Relaxed structures: Sn2GeSi

Biaxial strain was applied to Sn2GeSi in the (11-20) plane. Positive strain is tensile. The atoms and the rest of the lattice relaxed, so that the only stress is the imposed one.

Sn2GeSi (P3m1), relaxed in mBEEF (VASP):
{"group": "P3m1", "cell": {"a": 4.239, "c": 7.164}, "sites": [["Ge", "1c", "2/3", "1/3", 0.5464], ["Si", "1a", 0, 0, 0.4493], ["Sn", "1a", 0, 0, 0.0863], ["Sn", "1c", "2/3", "1/3", 0.918]]}

Sn2GeSi (P3m1), -0.75% biaxial strain in the (11-20) plane, relaxed in r2SCAN (VASP):
{"group": "Cm", "cell": {"a": 7.297, "b": 4.274, "c": 7.106, "beta": 90.0}, "sites": [["Ge", "2a", 0.3321, 0, 0.5457], ["Si", "2a", 0.1669, 0.5, 0.4505], ["Sn", "2a", 0.1685, 0.5, 0.0864], ["Sn", "2a", 0.3325, 0, 0.9175]]}

Sn2GeSi (P3m1), -0.75% biaxial strain in the (11-20) plane, relaxed in PBEsol (Quantum ESPRESSO):
{"group": "Cm", "cell": {"a": 7.253, "b": 4.252, "c": 7.11, "beta": 90.0}, "sites": [["Ge", "2a", 0.3321, 0, 0.5438], ["Si", "2a", 0.1674, 0.5, 0.4522], ["Sn", "2a", 0.1682, 0.5, 0.0888], ["Sn", "2a", 0.3322, 0, 0.9151]]}

Sn2GeSi (P3m1), -0.75% biaxial strain in the (11-20) plane, relaxed in mBEEF (VASP):
{"group": "Cm", "cell": {"a": 7.287, "b": 4.263, "c": 7.111, "beta": 90.0}, "sites": [["Ge", "2a", 0.3322, 0, 0.5459], ["Si", "2a", 0.1667, 0.5, 0.45], ["Sn", "2a", 0.1683, 0.5, 0.0858], ["Sn", "2a", 0.3328, 0, 0.9183]]}

Sn2GeSi (P3m1), +0.75% biaxial strain in the (11-20) plane, relaxed in r2SCAN (VASP):
{"group": "Cm", "cell": {"a": 7.408, "b": 4.221, "c": 7.213, "beta": 90.0}, "sites": [["Ge", "2a", 0.1661, 0.5, 0.4532], ["Si", "2a", 0.3338, 0, 0.5507], ["Sn", "2a", 0.1656, 0.5, 0.0831], ["Sn", "2a", 0.3344, 0, 0.913]]}

Sn2GeSi (P3m1), +0.75% biaxial strain in the (11-20) plane, relaxed in PBEsol (Quantum ESPRESSO):
{"group": "Cm", "cell": {"a": 7.363, "b": 4.187, "c": 7.218, "beta": 90.0}, "sites": [["Ge", "2a", 0.1658, 0.5, 0.4548], ["Si", "2a", 0.334, 0, 0.5493], ["Sn", "2a", 0.1655, 0.5, 0.0855], ["Sn", "2a", 0.3347, 0, 0.9104]]}

Sn2GeSi (P3m1), +0.75% biaxial strain in the (11-20) plane, relaxed in mBEEF (VASP):
{"group": "Cm", "cell": {"a": 7.397, "b": 4.205, "c": 7.219, "beta": 90.0}, "sites": [["Ge", "2a", 0.1606, 0.5, 0.4547], ["Si", "2a", 0.3293, 0, 0.5507], ["Sn", "2a", 0.1704, 0.5, 0.0823], ["Sn", "2a", 0.3397, 0, 0.9122]]}

Sn2GeSi (P3m1), +1.5% biaxial strain in the (11-20) plane, relaxed in r2SCAN (VASP):
{"group": "Cm", "cell": {"a": 7.463, "b": 4.201, "c": 7.267, "beta": 90.0}, "sites": [["Ge", "2a", 0.1659, 0.5, 0.4528], ["Si", "2a", 0.3343, 0, 0.5512], ["Sn", "2a", 0.1646, 0.5, 0.0833], ["Sn", "2a", 0.3353, 0, 0.9127]]}

Sn2GeSi (P3m1), +1.5% biaxial strain in the (11-20) plane, relaxed in PBEsol (Quantum ESPRESSO):
{"group": "Cm", "cell": {"a": 7.418, "b": 4.16, "c": 7.272, "beta": 90.0}, "sites": [["Ge", "2a", 0.1651, 0.5, 0.4545], ["Si", "2a", 0.3345, 0, 0.5498], ["Sn", "2a", 0.1645, 0.5, 0.086], ["Sn", "2a", 0.336, 0, 0.9098]]}

Sn2GeSi (P3m1), +1.5% biaxial strain in the (11-20) plane, relaxed in mBEEF (VASP):
{"group": "Cm", "cell": {"a": 7.452, "b": 4.195, "c": 7.273, "beta": 90.0}, "sites": [["Ge", "2a", 0.1654, 0.5, 0.4527], ["Si", "2a", 0.3338, 0, 0.5514], ["Sn", "2a", 0.1654, 0.5, 0.083], ["Sn", "2a", 0.3355, 0, 0.9129]]}

Sn2GeSi (P3m1), +1.5% biaxial strain in the (11-20) plane, other dimensions held, relaxed in r2SCAN (VASP):
{"group": "Cm", "cell": {"a": 7.463, "b": 4.245, "c": 7.267, "beta": 90.0}, "sites": [["Ge", "2a", 0.166, 0.5, 0.4528], ["Si", "2a", 0.3336, 0, 0.5513], ["Sn", "2a", 0.1656, 0.5, 0.0824], ["Sn", "2a", 0.3348, 0, 0.9136]]}

Sn2GeSi (P3m1), +1.5% biaxial strain in the (11-20) plane, other dimensions held, relaxed in PBEsol (Quantum ESPRESSO):
{"group": "Cm", "cell": {"a": 7.418, "b": 4.219, "c": 7.272, "beta": 90.0}, "sites": [["Ge", "2a", 0.1659, 0.5, 0.4543], ["Si", "2a", 0.3339, 0, 0.5499], ["Sn", "2a", 0.1655, 0.5, 0.0847], ["Sn", "2a", 0.3347, 0, 0.911]]}
